Relaxed structures: Zn5S4Te

In Zn5S4Te, every Zn atom was replaced by Cd or Hg. Each began in the structure of Zn5S4Te, and the atoms and the lattice relaxed within its symmetry.

Zn5S4Te (R3m), relaxed in r2SCAN (our DFT code):
{"group": "R3m", "cell": {"a": 3.913, "c": 48.068}, "sites": [["S", "3a", 0, 0, 0.0487], ["S", "3a", 0, 0, 0.3183], ["S", "3a", 0, 0, 0.7791], ["S", "3a", 0, 0, 0.921], ["Te", "3a", 0, 0, 0.5157], ["Zn", "3a", 0, 0, 0], ["Zn", "3a", 0, 0, 0.2695], ["Zn", "3a", 0, 0, 0.4609], ["Zn", "3a", 0, 0, 0.7304], ["Zn", "3a", 0, 0, 0.873]]}

Zn5S4Te (R3m), relaxed in SCAN+rVV10 (VASP):
{"group": "R3m", "cell": {"a": 3.887, "c": 47.79}, "sites": [["S", "3a", 0, 0, 0.0486], ["S", "3a", 0, 0, 0.3182], ["S", "3a", 0, 0, 0.7791], ["S", "3a", 0, 0, 0.9211], ["Te", "3a", 0, 0, 0.5158], ["Zn", "3a", 0, 0, 0.2695], ["Zn", "3a", 0, 0, 0.461], ["Zn", "3a", 0, 0, 0.7304], ["Zn", "3a", 0, 0, 0.8731], ["Zn", "3a", 0, 0, 0.9999]]}

Cd5S4Te (R3m), relaxed in r2SCAN (our DFT code):
{"group": "R3m", "cell": {"a": 4.25, "c": 52.11}, "sites": [["Cd", "3a", 0, 0, 0.2695], ["Cd", "3a", 0, 0, 0.4611], ["Cd", "3a", 0, 0, 0.7304], ["Cd", "3a", 0, 0, 0.8727], ["Cd", "3a", 0, 0, 0.9998], ["S", "3a", 0, 0, 0.0488], ["S", "3a", 0, 0, 0.3184], ["S", "3a", 0, 0, 0.7793], ["S", "3a", 0, 0, 0.9213], ["Te", "3a", 0, 0, 0.5154]]}

Cd5S4Te (R3m), relaxed in SCAN+rVV10 (VASP):
{"group": "R3m", "cell": {"a": 4.223, "c": 51.851}, "sites": [["Cd", "3a", 0, 0, 0.2694], ["Cd", "3a", 0, 0, 0.4611], ["Cd", "3a", 0, 0, 0.7305], ["Cd", "3a", 0, 0, 0.8725], ["Cd", "3a", 0, 0, 0], ["S", "3a", 0, 0, 0.049], ["S", "3a", 0, 0, 0.3184], ["S", "3a", 0, 0, 0.7794], ["S", "3a", 0, 0, 0.9211], ["Te", "3a", 0, 0, 0.5153]]}

Hg5S4Te (R3m), relaxed in PBEsol (our DFT code):
{"group": "R3m", "cell": {"a": 4.235, "c": 52.242}, "sites": [["Hg", "3a", 0, 0, 0.2694], ["Hg", "3a", 0, 0, 0.4611], ["Hg", "3a", 0, 0, 0.7304], ["Hg", "3a", 0, 0, 0.873], ["Hg", "3a", 0, 0, 0], ["S", "3a", 0, 0, 0.0489], ["S", "3a", 0, 0, 0.3183], ["S", "3a", 0, 0, 0.7795], ["S", "3a", 0, 0, 0.9208], ["Te", "3a", 0, 0, 0.5153]]}
